Relaxed structures: VO2

Hydrostatic pressure was applied to VO2. The atoms and the lattice relaxed at each pressure.

VO2 (P42/mnm), spin-polarized, relaxed in HSE12s (our DFT code):
{"group": "P4_2/mnm", "cell": {"a": 4.503, "c": 2.842}, "sites": [["O", "4f", 0.1973, 0.1973, 0], ["V", "2b", 0, 0, 0.5]]}

VO2 (P42/mnm), at 2.5 GPa, spin-polarized, relaxed in r2SCAN (our DFT code):
{"group": "P4_2/mnm", "cell": {"a": 4.524, "c": 2.822}, "sites": [["O", "4f", 0.2002, 0.2002, 0], ["V", "2b", 0, 0, 0.5]]}

VO2 (P42/mnm), at 2.5 GPa, spin-polarized, relaxed in PBEsol (our DFT code):
{"group": "P4_2/mnm", "cell": {"a": 4.521, "c": 2.794}, "sites": [["O", "4f", 0.2015, 0.2015, 0], ["V", "2b", 0, 0, 0.5]]}

VO2 (P42/mnm), at 2.5 GPa, spin-polarized, relaxed in LDA (VASP) (doubtful):
{"group": "P4_2/mnm", "cell": {"a": 4.531, "c": 2.716}, "sites": [["O", "4f", 0.2037, 0.2037, 0], ["V", "2b", 0, 0, 0.5]]}

VO2 (P42/mnm), at 2.5 GPa, spin-polarized, relaxed in HSE06 (our DFT code):
{"group": "P4_2/mnm", "cell": {"a": 4.508, "c": 2.842}, "sites": [["O", "4f", 0.1978, 0.1978, 0], ["V", "2b", 0, 0, 0.5]]}

VO2 (P42/mnm), at 2.5 GPa, spin-polarized, relaxed in HSE12s (our DFT code):
{"group": "P4_2/mnm", "cell": {"a": 4.487, "c": 2.836}, "sites": [["O", "4f", 0.1976, 0.1976, 0], ["V", "2b", 0, 0, 0.5]]}

VO2 (P42/mnm), at 5 GPa, spin-polarized, relaxed in r2SCAN (our DFT code):
{"group": "P4_2/mnm", "cell": {"a": 4.509, "c": 2.815}, "sites": [["O", "4f", 0.2006, 0.2006, 0], ["V", "2b", 0, 0, 0.5]]}

VO2 (P42/mnm), at 5 GPa, spin-polarized, relaxed in PBEsol (our DFT code):
{"group": "P4_2/mnm", "cell": {"a": 4.506, "c": 2.785}, "sites": [["O", "4f", 0.2019, 0.2019, 0], ["V", "2b", 0, 0, 0.5]]}

VO2 (P42/mnm), at 5 GPa, spin-polarized, relaxed in LDA (VASP) (doubtful):
{"group": "P4_2/mnm", "cell": {"a": 4.518, "c": 2.709}, "sites": [["O", "4f", 0.204, 0.204, 0], ["V", "2b", 0, 0, 0.5]]}

VO2 (P42/mnm), at 5 GPa, spin-polarized, relaxed in HSE06 (our DFT code):
{"group": "P4_2/mnm", "cell": {"a": 4.492, "c": 2.836}, "sites": [["O", "4f", 0.1981, 0.1981, 0], ["V", "2b", 0, 0, 0.5]]}

VO2 (P42/mnm), at 5 GPa, spin-polarized, relaxed in HSE12s (our DFT code):
{"group": "P4_2/mnm", "cell": {"a": 4.472, "c": 2.831}, "sites": [["O", "4f", 0.1979, 0.1979, 0], ["V", "2b", 0, 0, 0.5]]}

VO2 (P42/mnm), at 10 GPa, spin-polarized, relaxed in r2SCAN (our DFT code):
{"group": "P4_2/mnm", "cell": {"a": 4.481, "c": 2.8}, "sites": [["O", "4f", 0.2013, 0.2013, 0], ["V", "2b", 0, 0, 0.5]]}

VO2 (P42/mnm), at 10 GPa, spin-polarized, relaxed in PBEsol (our DFT code):
{"group": "P4_2/mnm", "cell": {"a": 4.48, "c": 2.768}, "sites": [["O", "4f", 0.2025, 0.2025, 0], ["V", "2b", 0, 0, 0.5]]}

VO2 (P42/mnm), at 10 GPa, spin-polarized, relaxed in BEEF-vdW (VASP):
{"group": "P4_2/mnm", "cell": {"a": 4.53, "c": 2.828}, "sites": [["O", "4f", 0.2012, 0.2012, 0], ["V", "2b", 0, 0, 0.5]]}

VO2 (P42/mnm), at 10 GPa, spin-polarized, relaxed in HSE06 (our DFT code):
{"group": "P4_2/mnm", "cell": {"a": 4.463, "c": 2.825}, "sites": [["O", "4f", 0.1985, 0.1985, 0], ["V", "2b", 0, 0, 0.5]]}

VO2 (P42/mnm), at 10 GPa, spin-polarized, relaxed in HSE12s (our DFT code):
{"group": "P4_2/mnm", "cell": {"a": 4.444, "c": 2.82}, "sites": [["O", "4f", 0.1983, 0.1983, 0], ["V", "2b", 0, 0, 0.5]]}

VO2 (P42/mnm), at 10 GPa, spin-polarized, relaxed in LDA (CP2K):
{"group": "P4_2/mnm", "cell": {"a": 4.452, "c": 2.742}, "sites": [["O", "4f", 0.203, 0.203, 0], ["V", "2b", 0, 0, 0.5]]}
